Relaxed structures: InS

Biaxial strain was applied to InS in the (0001) plane. Positive strain is tensile. The atoms and the rest of the lattice relaxed, so that the only stress is the imposed one.

InS (R3m), relaxed in BEEF-vdW (VASP):
{"group": "R3m", "cell": {"a": 3.954, "c": 25.835}, "sites": [["In", "3a", 0, 0, 0.1096], ["In", "3a", 0, 0, 0.9991], ["S", "3a", 0, 0, 0.2871], ["S", "3a", 0, 0, 0.4883]]}

InS (R3m), relaxed in r2SCAN+D4 (VASP):
{"group": "R3m", "cell": {"a": 3.875, "c": 24.497}, "sites": [["In", "3a", 0, 0, 0.1114], ["In", "3a", 0, 0, 0.9973], ["S", "3a", 0, 0, 0.2831], ["S", "3a", 0, 0, 0.4922]]}

InS (R3m), -1.2% biaxial strain in the (0001) plane, relaxed in r2SCAN+D3(BJ) (VASP):
{"group": "R3m", "cell": {"a": 3.824, "c": 24.611}, "sites": [["In", "3a", 0, 0, 0.111], ["In", "3a", 0, 0, 0.9977], ["S", "3a", 0, 0, 0.2825], ["S", "3a", 0, 0, 0.4928]]}

InS (R3m), -1.2% biaxial strain in the (0001) plane, relaxed in rev-vdW-DF2 (Quantum ESPRESSO):
{"group": "R3m", "cell": {"a": 3.848, "c": 24.498}, "sites": [["In", "3a", 0, 0, 0.1115], ["In", "3a", 0, 0, 0.9972], ["S", "3a", 0, 0, 0.281], ["S", "3a", 0, 0, 0.4943]]}

InS (R3m), -1.2% biaxial strain in the (0001) plane, relaxed in BEEF-vdW (VASP):
{"group": "R3m", "cell": {"a": 3.907, "c": 26.023}, "sites": [["In", "3a", 0, 0, 0.0005], ["In", "3a", 0, 0, 0.8909], ["S", "3a", 0, 0, 0.5115], ["S", "3a", 0, 0, 0.7132]]}

InS (R3m), -2.4% biaxial strain in the (0001) plane, relaxed in r2SCAN+D3(BJ) (VASP):
{"group": "R3m", "cell": {"a": 3.777, "c": 24.817}, "sites": [["In", "3a", 0, 0, 0.1104], ["In", "3a", 0, 0, 0.9982], ["S", "3a", 0, 0, 0.2824], ["S", "3a", 0, 0, 0.493]]}

InS (R3m), -2.4% biaxial strain in the (0001) plane, relaxed in rev-vdW-DF2 (Quantum ESPRESSO):
{"group": "R3m", "cell": {"a": 3.802, "c": 24.714}, "sites": [["In", "3a", 0, 0, 0.1109], ["In", "3a", 0, 0, 0.9977], ["S", "3a", 0, 0, 0.2809], ["S", "3a", 0, 0, 0.4944]]}

InS (R3m), -2.4% biaxial strain in the (0001) plane, relaxed in BEEF-vdW (VASP):
{"group": "R3m", "cell": {"a": 3.859, "c": 26.216}, "sites": [["In", "3a", 0, 0, 0], ["In", "3a", 0, 0, 0.8913], ["S", "3a", 0, 0, 0.5113], ["S", "3a", 0, 0, 0.7134]]}

InS (R3m), -3.6% biaxial strain in the (0001) plane, relaxed in r2SCAN+D3(BJ) (VASP):
{"group": "R3m", "cell": {"a": 3.731, "c": 25.023}, "sites": [["In", "3a", 0, 0, 0.0013], ["In", "3a", 0, 0, 0.8901], ["S", "3a", 0, 0, 0.5069], ["S", "3a", 0, 0, 0.7178]]}

InS (R3m), -3.6% biaxial strain in the (0001) plane, relaxed in rev-vdW-DF2 (Quantum ESPRESSO):
{"group": "R3m", "cell": {"a": 3.755, "c": 24.92}, "sites": [["In", "3a", 0, 0, 0.0017], ["In", "3a", 0, 0, 0.8896], ["S", "3a", 0, 0, 0.5054], ["S", "3a", 0, 0, 0.7192]]}

InS (R3m), -3.6% biaxial strain in the (0001) plane, relaxed in BEEF-vdW (VASP):
{"group": "R3m", "cell": {"a": 3.812, "c": 26.409}, "sites": [["In", "3a", 0, 0, 0.8918], ["In", "3a", 0, 0, 0.9996], ["S", "3a", 0, 0, 0.5111], ["S", "3a", 0, 0, 0.7136]]}

InS (R3m), -3.6% biaxial strain in the (0001) plane, relaxed in r2SCAN+D4 (VASP):
{"group": "R3m", "cell": {"a": 3.735, "c": 25.157}, "sites": [["In", "3a", 0, 0, 0.001], ["In", "3a", 0, 0, 0.8903], ["S", "3a", 0, 0, 0.5074], ["S", "3a", 0, 0, 0.7172]]}

InS (R3m), -3.6% biaxial strain in the (0001) plane, other dimensions held, relaxed in r2SCAN+D3(BJ) (VASP):
{"group": "R3m", "cell": {"a": 3.731, "c": 24.398}, "sites": [["In", "3a", 0, 0, 0.0024], ["In", "3a", 0, 0, 0.889], ["S", "3a", 0, 0, 0.5048], ["S", "3a", 0, 0, 0.7199]]}

InS (R3m), -3.6% biaxial strain in the (0001) plane, other dimensions held, relaxed in rev-vdW-DF2 (Quantum ESPRESSO):
{"group": "R3m", "cell": {"a": 3.755, "c": 24.273}, "sites": [["In", "3a", 0, 0, 0.0029], ["In", "3a", 0, 0, 0.8885], ["S", "3a", 0, 0, 0.5033], ["S", "3a", 0, 0, 0.7214]]}

InS (R3m), -3.6% biaxial strain in the (0001) plane, other dimensions held, relaxed in BEEF-vdW (VASP):
{"group": "R3m", "cell": {"a": 3.812, "c": 25.835}, "sites": [["In", "3a", 0, 0, 0.0006], ["In", "3a", 0, 0, 0.8907], ["S", "3a", 0, 0, 0.5092], ["S", "3a", 0, 0, 0.7155]]}
